Relaxed structures: InGaS2

In InGaS2, one In atom in 8 was replaced by Mg or Cd. All runs used one cell of 32 atoms, in which the atoms and the lattice relaxed.

InGaS2 (P-6m2), relaxed in PBE+D3(BJ) (Quantum ESPRESSO):
{"group": "P-6m2", "cell": {"a": 3.735, "c": 15.732}, "sites": [["Ga", "2g", 0, 0, 0.0781], ["In", "2i", "2/3", "1/3", 0.4113], ["S", "2h", "1/3", "2/3", 0.3304], ["S", "2i", "2/3", "1/3", 0.1427]]}

Mg substituting for In in InGaS2 (P-6m2), 1 in 8, spin-polarized, relaxed in PBE+D3(BJ) (Quantum ESPRESSO):
{"group": "P3m1", "cell": {"a": 7.492, "c": 15.455}, "sites": [["Ga", "1c", "2/3", "1/3", 0.0812], ["Ga", "1c", "2/3", "1/3", 0.9219], ["Ga", "3d", 0.1667, 0.3334, 0.9213], ["Ga", "3d", 0.167, 0.3339, 0.0806], ["In", "1a", 0, 0, 0.5808], ["In", "3d", 0.0001, 0.5001, 0.5911], ["In", "3d", 0.5003, 0.0005, 0.4111], ["Mg", "1a", 0, 0, 0.3891], ["S", "1a", 0, 0, 0.145], ["S", "1a", 0, 0, 0.8566], ["S", "1b", "1/3", "2/3", 0.3299], ["S", "1b", "1/3", "2/3", 0.6735], ["S", "3d", 0.0004, 0.5002, 0.1454], ["S", "3d", 0.3284, 0.1642, 0.671], ["S", "3d", 0.3379, 0.169, 0.3304], ["S", "3d", 0.5003, 0.0006, 0.8565]]}

Cd substituting for In in InGaS2 (P-6m2), 1 in 8, spin-polarized, relaxed in PBE+D3(BJ) (Quantum ESPRESSO):
{"group": "P3m1", "cell": {"a": 7.494, "c": 15.434}, "sites": [["Cd", "1a", 0, 0, 0.4106], ["Ga", "1c", "2/3", "1/3", 0.081], ["Ga", "1c", "2/3", "1/3", 0.9214], ["Ga", "3d", 0.1667, 0.3334, 0.0808], ["Ga", "3d", 0.1668, 0.3336, 0.9212], ["In", "1a", 0, 0, 0.5892], ["In", "3d", 0.5008, 0.0015, 0.5883], ["In", "3d", 0.5024, 0.0047, 0.4074], ["S", "1a", 0, 0, 0.1452], ["S", "1a", 0, 0, 0.8566], ["S", "1b", "1/3", "2/3", 0.3294], ["S", "1b", "1/3", "2/3", 0.67], ["S", "3d", 0.0001, 0.5001, 0.1453], ["S", "3d", 0.3333, 0.1667, 0.3274], ["S", "3d", 0.3346, 0.1673, 0.6721], ["S", "3d", 0.5001, 0.0001, 0.8563]]}
